Relaxed structures: GaP

In GaP, one Ga atom in 18 was replaced by Zn, Ge or Hg. All runs used one cell of 36 atoms, in which the atoms and the lattice relaxed.

GaP (P3m1), relaxed in PBEsol (VASP):
{"group": "P3m1", "cell": {"a": 3.833, "c": 6.312}, "sites": [["Ga", "1b", "1/3", "2/3", 0.5], ["Ga", "1c", "2/3", "1/3", 0], ["P", "1b", "1/3", "2/3", 0.126], ["P", "1c", "2/3", "1/3", 0.6259]]}

Zn substituting for Ga in GaP (P3m1), 1 in 18, relaxed in PBEsol (VASP):
{"group": "R3m", "cell": {"a": 11.485, "c": 18.929}, "sites": [["Ga", "3a", 0, 0, 0.0552], ["Ga", "3a", 0, 0, 0.3891], ["Ga", "9b", 0.2197, 0.1099, 0.5551], ["Ga", "9b", 0.2216, 0.4432, 0.5548], ["Ga", "9b", 0.222, 0.4441, 0.8889], ["Ga", "18c", 0.0023, 0.3342, 0.3894], ["P", "3a", 0, 0, 0.2642], ["P", "3a", 0, 0, 0.5985], ["P", "3a", 0, 0, 0.9307], ["P", "9b", 0.2204, 0.1102, 0.7644], ["P", "9b", 0.2219, 0.4439, 0.0972], ["P", "9b", 0.222, 0.444, 0.7641], ["P", "18c", 0.0007, 0.3337, 0.2645], ["Zn", "3a", 0, 0, 0.7218]]}

Ge substituting for Ga in GaP (P3m1), 1 in 18, relaxed in PBEsol (VASP):
{"group": "R3m", "cell": {"a": 11.548, "c": 18.809}, "sites": [["Ga", "3a", 0, 0, 0.3883], ["Ga", "3a", 0, 0, 0.7227], ["Ga", "9b", 0.2215, 0.443, 0.5569], ["Ga", "9b", 0.2216, 0.1108, 0.5556], ["Ga", "9b", 0.222, 0.4439, 0.8892], ["Ga", "18c", 0.001, 0.3355, 0.0555], ["Ge", "3a", 0, 0, 0.0581], ["P", "3a", 0, 0, 0.2627], ["P", "3a", 0, 0, 0.5975], ["P", "3a", 0, 0, 0.9315], ["P", "9b", 0.2203, 0.4406, 0.7633], ["P", "9b", 0.2215, 0.1107, 0.7647], ["P", "9b", 0.2216, 0.1108, 0.4303], ["P", "18c", 0.0001, 0.334, 0.9304]]}

Hg substituting for Ga in GaP (P3m1), 1 in 18, spin-polarized, relaxed in PBEsol (VASP):
{"group": "R3m", "cell": {"a": 11.532, "c": 19.016}, "sites": [["Ga", "3a", 0, 0, 0.3887], ["Ga", "3a", 0, 0, 0.7223], ["Ga", "9b", 0.221, 0.4419, 0.8901], ["Ga", "9b", 0.222, 0.444, 0.2224], ["Ga", "9b", 0.2222, 0.4444, 0.5535], ["Ga", "18c", 0.0003, 0.3343, 0.3892], ["Hg", "3a", 0, 0, 0.0537], ["P", "3a", 0, 0, 0.264], ["P", "3a", 0, 0, 0.5975], ["P", "3a", 0, 0, 0.9239], ["P", "9b", 0.2172, 0.4343, 0.7673], ["P", "9b", 0.2216, 0.4433, 0.4296], ["P", "9b", 0.2219, 0.4439, 0.0975], ["P", "18c", 0.0014, 0.3335, 0.5982]]}
